Crystal record: Li2Ni3F8 (R-3m)

This crystal was built from Li2Mn3F8 (R-3m) by replacing Mn by Ni.

Method
The geometry is from rev-vdW-DF2 (VASP, 520 eV cutoff) under symmetry constraints. Single-point runs followed with local-orbital LDA+U (SIESTA; U = 3.5 eV on Co 3d, U = 3.5 eV on Mn 3d, U = 4.5 eV on Ni 3d), LDA (GPAW) and all-electron LDA (VWN) (FLEUR).

Computing times, on virtual CPUs of a shared server
Method | k-points | One run
rev-vdW-DF2 (VASP) | 5×5×5 | not given
LDA (GPAW) | 5×5×5 | 6.8 min on 2 CPUs
LDA+U (SIESTA) | 5×5×5 | not given
LDA (VWN) (FLEUR) | 5×5×5 | not given
One run is the wall time to compute the 13-atom cell from scratch, at fixed geometry with those k-points, plus any analysis of its bands, orbitals and charges, which differs between methods.

A machine-learned potential finds that this structure, once disturbed, distorts and gains at least 19 meV per atom. The spins were started parallel, and another order may lie lower.

Structure
data_Li2Ni3F8
_symmetry_space_group_name_H-M 'R-3m'
_symmetry_Int_Tables_number 166
_cell_length_a 5.898
_cell_length_b 5.898
_cell_length_c 14.655
_cell_angle_alpha 90
_cell_angle_beta 90
_cell_angle_gamma 120
loop_
_atom_site_label
_atom_site_fract_x
_atom_site_fract_y
_atom_site_fract_z
Li1 0 0 0.1399
F1 0.3506 0.1753 0.0775
F2 0 0 0.4057
Ni1 0 0.5 0

Li has 6 F at 2.01 to 2.34 Å; Ni has 6 F at 2.01 Å.

Properties
Property | rev-vdW-DF2 | LDA+U | LDA | LDA (VWN)
Band gap (eV) | 1.47 | 3.89 | 1.00 | 1.01
Formation energy (eV/atom) | −2.128 | n/a | n/a | n/a
Spin moment per atom (μB) | 0.46 | 0.46 | 0.46 | 0.46
Volume per atom (Å³) | 11.32 | n/a | n/a | n/a

In rev-vdW-DF2 the valence edge is mainly Ni d; the conduction edge is mainly Ni d.